Relaxed structures: Ag3In

In Ag3In, one Ag atom in 24 was replaced by Li, Zn or Pd. All runs used one cell of 32 atoms, in which the atoms and the lattice relaxed.

Ag3In (Pm-3m), relaxed in SOGGA (VASP):
{"group": "Pm-3m", "cell": {"a": 4.116}, "sites": [["Ag", "3c", 0, 0.5, 0.5], ["In", "1a", 0, 0, 0]]}

Ag3In (Pm-3m), relaxed in r2SCAN+D3(BJ) (our DFT code):
{"group": "Pm-3m", "cell": {"a": 4.152}, "sites": [["Ag", "3c", 0, 0.5, 0.5], ["In", "1a", 0, 0, 0]]}

Li substituting for Ag in Ag3In (Pm-3m), 1 in 24, relaxed in r2SCAN (our DFT code):
{"group": "P4/mmm", "cell": {"a": 8.413, "c": 8.257}, "sites": [["Ag", "1b", 0, 0, 0.5], ["Ag", "1c", 0.5, 0.5, 0], ["Ag", "1d", 0.5, 0.5, 0.5], ["Ag", "2e", 0, 0.5, 0.5], ["Ag", "2f", 0, 0.5, 0], ["Ag", "8s", 0, 0.2477, 0.2471], ["Ag", "8t", 0.2495, 0.5, 0.2506], ["In", "4j", 0.2501, 0.2501, 0], ["In", "4k", 0.249, 0.249, 0.5], ["Li", "1a", 0, 0, 0]]}

Li substituting for Ag in Ag3In (Pm-3m), 1 in 24, relaxed in PBEsol (our DFT code):
{"group": "P4/mmm", "cell": {"a": 8.312, "c": 8.18}, "sites": [["Ag", "1b", 0, 0, 0.5], ["Ag", "1c", 0.5, 0.5, 0], ["Ag", "1d", 0.5, 0.5, 0.5], ["Ag", "2e", 0, 0.5, 0.5], ["Ag", "2f", 0, 0.5, 0], ["Ag", "8s", 0, 0.2479, 0.2472], ["Ag", "8t", 0.2494, 0.5, 0.2507], ["In", "4j", 0.2502, 0.2502, 0], ["In", "4k", 0.2491, 0.2491, 0.5], ["Li", "1a", 0, 0, 0]]}

Li substituting for Ag in Ag3In (Pm-3m), 1 in 24, relaxed in SOGGA (VASP):
{"group": "P4/mmm", "cell": {"a": 8.262, "c": 8.145}, "sites": [["Ag", "1b", 0, 0, 0.5], ["Ag", "1c", 0.5, 0.5, 0], ["Ag", "1d", 0.5, 0.5, 0.5], ["Ag", "2e", 0, 0.5, 0.5], ["Ag", "2f", 0, 0.5, 0], ["Ag", "8s", 0, 0.2482, 0.2474], ["Ag", "8t", 0.2495, 0.5, 0.2507], ["In", "4j", 0.2501, 0.2501, 0], ["In", "4k", 0.2491, 0.2491, 0.5], ["Li", "1a", 0, 0, 0]]}

Li substituting for Ag in Ag3In (Pm-3m), 1 in 24, relaxed in HSE06 (our DFT code):
{"group": "P4/mmm", "cell": {"a": 8.463, "c": 8.306}, "sites": [["Ag", "1b", 0, 0, 0.5], ["Ag", "1c", 0.5, 0.5, 0], ["Ag", "1d", 0.5, 0.5, 0.5], ["Ag", "2e", 0, 0.5, 0.5], ["Ag", "2f", 0, 0.5, 0], ["Ag", "8s", 0, 0.2475, 0.2466], ["Ag", "8t", 0.2493, 0.5, 0.2509], ["In", "4j", 0.2507, 0.2507, 0], ["In", "4k", 0.2488, 0.2488, 0.5], ["Li", "1a", 0, 0, 0]]}

Zn substituting for Ag in Ag3In (Pm-3m), 1 in 24, relaxed in r2SCAN (our DFT code):
{"group": "P4/mmm", "cell": {"a": 8.464, "c": 8.155}, "sites": [["Ag", "1b", 0, 0, 0.5], ["Ag", "1c", 0.5, 0.5, 0], ["Ag", "1d", 0.5, 0.5, 0.5], ["Ag", "2e", 0, 0.5, 0.5], ["Ag", "2f", 0, 0.5, 0], ["Ag", "8s", 0, 0.2468, 0.2454], ["Ag", "8t", 0.2492, 0.5, 0.2513], ["In", "4j", 0.2514, 0.2514, 0], ["In", "4k", 0.2483, 0.2483, 0.5], ["Zn", "1a", 0, 0, 0]]}

Zn substituting for Ag in Ag3In (Pm-3m), 1 in 24, relaxed in PBEsol (our DFT code):
{"group": "P4/mmm", "cell": {"a": 8.376, "c": 8.058}, "sites": [["Ag", "1b", 0, 0, 0.5], ["Ag", "1c", 0.5, 0.5, 0], ["Ag", "1d", 0.5, 0.5, 0.5], ["Ag", "2e", 0, 0.5, 0.5], ["Ag", "2f", 0, 0.5, 0], ["Ag", "8s", 0, 0.2467, 0.245], ["Ag", "8t", 0.2489, 0.5, 0.2517], ["In", "4j", 0.2523, 0.2523, 0], ["In", "4k", 0.2482, 0.2482, 0.5], ["Zn", "1a", 0, 0, 0]]}

Zn substituting for Ag in Ag3In (Pm-3m), 1 in 24, relaxed in SOGGA (VASP):
{"group": "P4/mmm", "cell": {"a": 8.317, "c": 8.04}, "sites": [["Ag", "1b", 0, 0, 0.5], ["Ag", "1c", 0.5, 0.5, 0], ["Ag", "1d", 0.5, 0.5, 0.5], ["Ag", "2e", 0, 0.5, 0.5], ["Ag", "2f", 0, 0.5, 0], ["Ag", "8s", 0, 0.2469, 0.2454], ["Ag", "8t", 0.249, 0.5, 0.2515], ["In", "4j", 0.2521, 0.2521, 0], ["In", "4k", 0.2484, 0.2484, 0.5], ["Zn", "1a", 0, 0, 0]]}

Zn substituting for Ag in Ag3In (Pm-3m), 1 in 24, relaxed in HSE06 (our DFT code):
{"group": "P4/mmm", "cell": {"a": 8.498, "c": 8.243}, "sites": [["Ag", "1b", 0, 0, 0.5], ["Ag", "1c", 0.5, 0.5, 0], ["Ag", "1d", 0.5, 0.5, 0.5], ["Ag", "2e", 0, 0.5, 0.5], ["Ag", "2f", 0, 0.5, 0], ["Ag", "8s", 0, 0.2473, 0.2455], ["Ag", "8t", 0.2494, 0.5, 0.2513], ["In", "4j", 0.2518, 0.2518, 0], ["In", "4k", 0.2483, 0.2483, 0.5], ["Zn", "1a", 0, 0, 0]]}

Pd substituting for Ag in Ag3In (Pm-3m), 1 in 24, relaxed in r2SCAN (our DFT code):
{"group": "P4/mmm", "cell": {"a": 8.309, "c": 8.444}, "sites": [["Ag", "1b", 0, 0, 0.5], ["Ag", "1c", 0.5, 0.5, 0], ["Ag", "1d", 0.5, 0.5, 0.5], ["Ag", "2e", 0, 0.5, 0.5], ["Ag", "2f", 0, 0.5, 0], ["Ag", "8s", 0, 0.2491, 0.252], ["Ag", "8t", 0.2501, 0.5, 0.2472], ["In", "4j", 0.2424, 0.2424, 0], ["In", "4k", 0.2514, 0.2514, 0.5], ["Pd", "1a", 0, 0, 0]]}

Pd substituting for Ag in Ag3In (Pm-3m), 1 in 24, relaxed in PBEsol (our DFT code):
{"group": "P4/mmm", "cell": {"a": 8.22, "c": 8.347}, "sites": [["Ag", "1b", 0, 0, 0.5], ["Ag", "1c", 0.5, 0.5, 0], ["Ag", "1d", 0.5, 0.5, 0.5], ["Ag", "2e", 0, 0.5, 0.5], ["Ag", "2f", 0, 0.5, 0], ["Ag", "8s", 0, 0.2491, 0.2517], ["Ag", "8t", 0.2501, 0.5, 0.2476], ["In", "4j", 0.2435, 0.2435, 0], ["In", "4k", 0.2512, 0.2512, 0.5], ["Pd", "1a", 0, 0, 0]]}

Pd substituting for Ag in Ag3In (Pm-3m), 1 in 24, relaxed in SOGGA (VASP):
{"group": "P4/mmm", "cell": {"a": 8.176, "c": 8.303}, "sites": [["Ag", "1b", 0, 0, 0.5], ["Ag", "1c", 0.5, 0.5, 0], ["Ag", "1d", 0.5, 0.5, 0.5], ["Ag", "2e", 0, 0.5, 0.5], ["Ag", "2f", 0, 0.5, 0], ["Ag", "8s", 0, 0.2492, 0.2515], ["Ag", "8t", 0.25, 0.5, 0.2477], ["In", "4j", 0.2439, 0.2439, 0], ["In", "4k", 0.2511, 0.2511, 0.5], ["Pd", "1a", 0, 0, 0]]}

Pd substituting for Ag in Ag3In (Pm-3m), 1 in 24, relaxed in r2SCAN+D3(BJ) (our DFT code):
{"group": "P4/mmm", "cell": {"a": 8.253, "c": 8.36}, "sites": [["Ag", "1b", 0, 0, 0.5], ["Ag", "1c", 0.5, 0.5, 0], ["Ag", "1d", 0.5, 0.5, 0.5], ["Ag", "2e", 0, 0.5, 0.5], ["Ag", "2f", 0, 0.5, 0], ["Ag", "8s", 0, 0.2492, 0.2519], ["Ag", "8t", 0.2501, 0.5, 0.2473], ["In", "4j", 0.2431, 0.2431, 0], ["In", "4k", 0.2515, 0.2515, 0.5], ["Pd", "1a", 0, 0, 0]]}

Pd substituting for Ag in Ag3In (Pm-3m), 1 in 24, relaxed in HSE06 (our DFT code):
{"group": "P4/mmm", "cell": {"a": 8.365, "c": 8.48}, "sites": [["Ag", "1b", 0, 0, 0.5], ["Ag", "1c", 0.5, 0.5, 0], ["Ag", "1d", 0.5, 0.5, 0.5], ["Ag", "2e", 0, 0.5, 0.5], ["Ag", "2f", 0, 0.5, 0], ["Ag", "8s", 0, 0.249, 0.2521], ["Ag", "8t", 0.2501, 0.5, 0.247], ["In", "4j", 0.2414, 0.2414, 0], ["In", "4k", 0.2515, 0.2515, 0.5], ["Pd", "1a", 0, 0, 0]]}
